Computed properties of HfRu5N6 (P-6m2)

HfRu5N6 was built from HfZr5N6 (P3m1; itself made from ZrN by substitution) by replacing Zr by Ru.

r2SCAN: meta-GGA DFT (VASP), gave the structure
PBEsol: plane-wave DFT (VASP), relaxed for itself
MACE-MPA-0: machine-learned potential, relaxed for itself
WC: plane-wave DFT with the Wu-Cohen GGA (GPAW), at the r2SCAN geometry

Computing times, on virtual CPUs of a shared Intel Xeon server
Method | k-points | One run
r2SCAN (VASP) | 12×12×2 | not given
r2SCAN (GPAW) | 12×12×2 | 8.5 min on 8 CPUs
PBEsol (VASP) | 12×12×2 | not given
WC (GPAW) | 12×12×2 | 2.6 min on 8 CPUs
MACE-MPA-0 | n/a | under 1 s on 1 CPU
One run is the wall time to compute the 12-atom cell from scratch, at fixed geometry with those k-points, plus any analysis of its bands, orbitals and charges, which differs between methods.

An atom moved by 1.6 Å as the cell relaxed, so its bonds may not be those that it was built with. A machine-learned potential finds that this structure, once disturbed, distorts and gains at least 118 meV per atom. The density of states is a broadened average over interpolated bands, and can be 20% or more from the value at the Fermi level itself.

Method | Formation energy (eV/atom) | Volume per atom (Å³) | Density of states within 0.4 eV of E_F (states/eV per atom)
r2SCAN | 0.284 | 13.49 | 0.41
PBEsol | 0.298 | 13.26 | 0.50
MACE-MPA-0 | 0.233 | 12.80 | n/a
WC | n/a | n/a | 0.47

It has no band gap in r2SCAN, and the states at the Fermi level are mainly Ru d. In GPAW, r2SCAN gives a formation energy of 0.326 eV/atom.

At 0 K, MACE-MPA-0 finds it unstable, with imaginary vibration at the zone centre (down to 56i cm⁻¹). In r2SCAN it is unstable against its elements.

The crystal is hexagonal (P-6m2). Its primitive cell in extended XYZ format, in Å:
12
Lattice="1.6083 0 2.7856 -3.2165 0 0 0 -18.0691 0" pbc="T T T"
N 0 -0.81 0
N 0 -3.6 0
N 0 -6.639 0
N 0 -8.419 0
N 0 -11.458 0
N 0 -14.247 0
Ru 0 -3.04 1.857
Ru -1.608 -0.551 0.929
Ru 0 -12.017 1.857
Ru 0 -16.563 1.857
Ru -1.608 -14.507 0.929
Hf -1.608 -7.529 0.929